Tetragonal LaLuBi2 from first principles

LaLuBi2 was derived from LaYP2 (R-3m) by replacing Y by Lu, then rearranging the Lu and La atoms into a pattern of space group P2/m, then replacing P by Bi.

How was it computed?
The geometry is from r2SCAN (VASP, 520 eV cutoff) under symmetry constraints. Values from PBEsol (VASP) and the machine-learned potential PET-OMat-S follow a separate relaxation.

Computing times, on virtual CPUs of a shared Intel Xeon server
Method | k-points | One run
r2SCAN (VASP) | 9×9×6 | not given
r2SCAN (GPAW) | 9×9×6 | 7.2 min on 4 CPUs
PBEsol (VASP) | 9×9×6 | not given
SCAN (GPAW) | 9×9×6 | 7.8 min on 4 CPUs
HSE06 (VASP) | 8×8×6 | not given
HSE12s (VASP) | 8×8×6 | not given
PET-OMat-S | n/a | under 1 s on 1 CPU
One run is the wall time to compute the 4-atom cell from scratch, at fixed geometry with those k-points, plus any analysis of its bands, orbitals and charges, which differs between methods. HSE06 (VASP) takes its exact exchange from every second k-point along each axis.

The density of states is a broadened average over interpolated bands, and can be 20% or more from the value at the Fermi level itself.

What does the calculation predict?
Property | Method and value
Formation energy (eV/atom) | r2SCAN gives −1.068, PBEsol gives −0.858, PET-OMat-S gives −0.819
Volume per atom (Å³) | r2SCAN gives 33.58, PBEsol gives 32.23, PET-OMat-S gives 33.84
Bulk modulus (GPa) | r2SCAN gives 54, PBEsol gives 56, PET-OMat-S gives 48
Density of states at E_F (states/eV per atom) | r2SCAN gives 0.09, PBEsol gives 0.14
Shear modulus (GPa) | r2SCAN gives 33, PBEsol gives 31, PET-OMat-S gives 24
Debye temperature from elasticity (K) | r2SCAN gives 196, PBEsol gives 188, PET-OMat-S gives 167

It has no band gap in r2SCAN. It has none in HSE06 or HSE12s either. r2SCAN-L in the program VASP has no result, as it failed a test of convergence.

What is known of its stability?
At 0 K, PET-OMat-S finds no imaginary vibration in a supercell of 32 atoms.

Where are the atoms?
Tetragonal, P4/mmm (No. 123), with a = 4.564 Å, c = 6.448 Å
Bi 1b (0, 0, 1/2), 1c (1/2, 1/2, 0)
Lu 1a (0, 0, 0)
La 1d (1/2, 1/2, 1/2)